Relaxed structures: SiC

Biaxial strain was applied to SiC in the (0001) plane. Positive strain is tensile. The atoms and the rest of the lattice relaxed, so that the only stress is the imposed one.

SiC (P63mc), -1.5% biaxial strain in the (0001) plane, relaxed in r2SCAN:
{"group": "P6_3mc", "cell": {"a": 3.029, "c": 5.062}, "sites": [["C", "2b", "1/3", "2/3", 0.8745], ["Si", "2b", "1/3", "2/3", 0.5005]]}

SiC (P63mc), -0.75% biaxial strain in the (0001) plane, relaxed in r2SCAN:
{"group": "P6_3mc", "cell": {"a": 3.052, "c": 5.055}, "sites": [["C", "2b", "1/3", "2/3", 0.8749], ["Si", "2b", "1/3", "2/3", 0.5001]]}

SiC (P63mc), +0.75% biaxial strain in the (0001) plane, relaxed in r2SCAN:
{"group": "P6_3mc", "cell": {"a": 3.098, "c": 5.042}, "sites": [["C", "2b", "1/3", "2/3", 0.8758], ["Si", "2b", "1/3", "2/3", 0.4992]]}

SiC (P63mc), +1.5% biaxial strain in the (0001) plane, relaxed in r2SCAN:
{"group": "P6_3mc", "cell": {"a": 3.121, "c": 5.036}, "sites": [["C", "2b", "1/3", "2/3", 0.8762], ["Si", "2b", "1/3", "2/3", 0.4988]]}

SiC (P63mc), +1.5% biaxial strain in the (0001) plane, other dimensions held, relaxed in r2SCAN:
{"group": "P6_3mc", "cell": {"a": 3.121, "c": 5.048}, "sites": [["C", "2b", "1/3", "2/3", 0.8761], ["Si", "2b", "1/3", "2/3", 0.4989]]}
